Relaxed structures: Ag2ZnSnS2Te2

The Ag and Sn atoms of Ag2ZnSnS2Te2 were arranged in different patterns on the sites that they share. All patterns used one cell of 16 atoms with 6 of these sites, and the atoms and the lattice relaxed.

Ag2ZnSnS2Te2 (Fmm2), relaxed in PBEsol (GPAW):
{"group": "Fmm2", "cell": {"a": 8.03, "b": 8.547, "c": 12.28}, "sites": [["Ag", "8b", 0.25, 0.25, 0.4985], ["S", "8d", 0.2469, 0, 0.8951], ["Sn", "4a", 0, 0, 0.2764], ["Te", "8c", 0, 0.2331, 0.6505], ["Zn", "4a", 0, 0, 0.7903]]}
